Relaxed structures: La2Sc

In La2Sc, one La atom in 16 (next to 6 La and 6 Sc) was replaced by K, Ca or Sr. All runs used one cell of 24 atoms, in which the atoms and the lattice relaxed.

La2Sc (R32), relaxed in r2SCAN:
{"group": "R32", "cell": {"a": 6.341, "c": 16.955}, "sites": [["La", "3a", 0, 0, 0], ["La", "9e", 0, 0.2998, 0.5], ["Sc", "6c", 0, 0, 0.3267]]}

La2Sc (R32), relaxed in PBEsol:
{"group": "R32", "cell": {"a": 6.151, "c": 16.781}, "sites": [["La", "3a", 0, 0, 0], ["La", "9e", 0, 0.3045, 0.5], ["Sc", "6c", 0, 0, 0.3284]]}

La2Sc (R32), relaxed in HSE06:
{"group": "R32", "cell": {"a": 6.391, "c": 17.111}, "sites": [["La", "3a", 0, 0, 0], ["La", "9e", 0, 0.3027, 0.5], ["Sc", "6c", 0, 0, 0.3275]]}

La2Sc (R32), relaxed in HISS:
{"group": "R32", "cell": {"a": 6.444, "c": 17.248}, "sites": [["La", "3a", 0, 0, 0], ["La", "9e", 0, 0.3032, 0.5], ["Sc", "6c", 0, 0, 0.327]]}

K substituting for La (next to 6 La and 6 Sc) in La2Sc (R32), 1 in 16, relaxed in r2SCAN:
{"group": "R32", "cell": {"a": 12.726, "c": 17.143}, "sites": [["K", "3a", 0, 0, 0], ["La", "9d", 0, 0.4971, 0], ["La", "9e", 0, 0.3494, 0.5], ["La", "9e", 0, 0.8479, 0.5], ["La", "18f", 0.0138, 0.8296, 0.8265], ["Sc", "6c", 0, 0, 0.3267], ["Sc", "18f", 0.0096, 0.504, 0.3265]]}

K substituting for La (next to 6 La and 6 Sc) in La2Sc (R32), 1 in 16, relaxed in PBEsol:
{"group": "R32", "cell": {"a": 12.356, "c": 16.923}, "sites": [["K", "3a", 0, 0, 0], ["La", "9d", 0, 0.4985, 0], ["La", "9e", 0, 0.3475, 0.5], ["La", "9e", 0, 0.8463, 0.5], ["La", "18f", 0.0104, 0.8279, 0.8283], ["Sc", "6c", 0, 0, 0.3275], ["Sc", "18f", 0.0103, 0.5036, 0.328]]}

K substituting for La (next to 6 La and 6 Sc) in La2Sc (R32), 1 in 16, relaxed in HSE06:
{"group": "R32", "cell": {"a": 12.825, "c": 17.381}, "sites": [["K", "3a", 0, 0, 0], ["La", "9d", 0, 0.4935, 0], ["La", "9e", 0, 0.3482, 0.5], ["La", "9e", 0, 0.8436, 0.5], ["La", "18f", 0.0124, 0.8308, 0.8228], ["Sc", "6c", 0, 0, 0.3295], ["Sc", "18f", 0.0093, 0.5049, 0.3285]]}

Ca substituting for La (next to 6 La and 6 Sc) in La2Sc (R32), 1 in 16, relaxed in r2SCAN:
{"group": "R32", "cell": {"a": 12.668, "c": 17.052}, "sites": [["Ca", "3a", 0, 0, 0], ["La", "9d", 0, 0.4974, 0], ["La", "9e", 0, 0.3511, 0.5], ["La", "9e", 0, 0.8488, 0.5], ["La", "18f", 0.0152, 0.8317, 0.829], ["Sc", "6c", 0, 0, 0.3272], ["Sc", "18f", 0.0005, 0.5004, 0.3261]]}

Ca substituting for La (next to 6 La and 6 Sc) in La2Sc (R32), 1 in 16, relaxed in PBEsol:
{"group": "R32", "cell": {"a": 12.304, "c": 16.838}, "sites": [["Ca", "3a", 0, 0, 0], ["La", "9d", 0, 0.4989, 0], ["La", "9e", 0, 0.3489, 0.5], ["La", "9e", 0, 0.8471, 0.5], ["La", "18f", 0.012, 0.8302, 0.8304], ["Sc", "6c", 0, 0, 0.328], ["Sc", "18f", 0.0021, 0.5002, 0.3279]]}

Ca substituting for La (next to 6 La and 6 Sc) in La2Sc (R32), 1 in 16, relaxed in HSE06:
{"group": "R32", "cell": {"a": 12.768, "c": 17.237}, "sites": [["Ca", "3a", 0, 0, 0], ["La", "9d", 0, 0.4948, 0], ["La", "9e", 0, 0.3504, 0.5], ["La", "9e", 0, 0.8457, 0.5], ["La", "18f", 0.0142, 0.8327, 0.8264], ["Sc", "6c", 0, 0, 0.3288], ["Sc", "18f", 0.0009, 0.5022, 0.327]]}

Sr substituting for La (next to 6 La and 6 Sc) in La2Sc (R32), 1 in 16, relaxed in r2SCAN:
{"group": "R32", "cell": {"a": 12.721, "c": 17.087}, "sites": [["La", "9d", 0, 0.4967, 0], ["La", "9e", 0, 0.3511, 0.5], ["La", "9e", 0, 0.8493, 0.5], ["La", "18f", 0.0142, 0.8289, 0.8279], ["Sc", "6c", 0, 0, 0.3266], ["Sc", "18f", 0.0054, 0.5041, 0.3262], ["Sr", "3a", 0, 0, 0]]}

Sr substituting for La (next to 6 La and 6 Sc) in La2Sc (R32), 1 in 16, relaxed in PBEsol:
{"group": "R32", "cell": {"a": 12.35, "c": 16.872}, "sites": [["La", "9d", 0, 0.4983, 0], ["La", "9e", 0, 0.3488, 0.5], ["La", "9e", 0, 0.8477, 0.5], ["La", "18f", 0.0115, 0.8279, 0.8295], ["Sc", "6c", 0, 0, 0.3277], ["Sc", "18f", 0.0062, 0.5033, 0.3278], ["Sr", "3a", 0, 0, 0]]}

Sr substituting for La (next to 6 La and 6 Sc) in La2Sc (R32), 1 in 16, relaxed in HSE06:
{"group": "R32", "cell": {"a": 12.817, "c": 17.298}, "sites": [["La", "9d", 0, 0.4942, 0], ["La", "9e", 0, 0.3501, 0.5], ["La", "9e", 0, 0.8459, 0.5], ["La", "18f", 0.0131, 0.8302, 0.825], ["Sc", "6c", 0, 0, 0.3285], ["Sc", "18f", 0.0058, 0.5053, 0.3272], ["Sr", "3a", 0, 0, 0]]}

Sr substituting for La (next to 6 La and 6 Sc) in La2Sc (R32), 1 in 16, relaxed in HISS:
{"group": "R32", "cell": {"a": 12.894, "c": 17.503}, "sites": [["La", "9d", 0, 0.4932, 0], ["La", "9e", 0, 0.3497, 0.5], ["La", "9e", 0, 0.8454, 0.5], ["La", "18f", 0.013, 0.8315, 0.8223], ["Sc", "6c", 0, 0, 0.3299], ["Sc", "18f", 0.0054, 0.5047, 0.3273], ["Sr", "3a", 0, 0, 0]]}
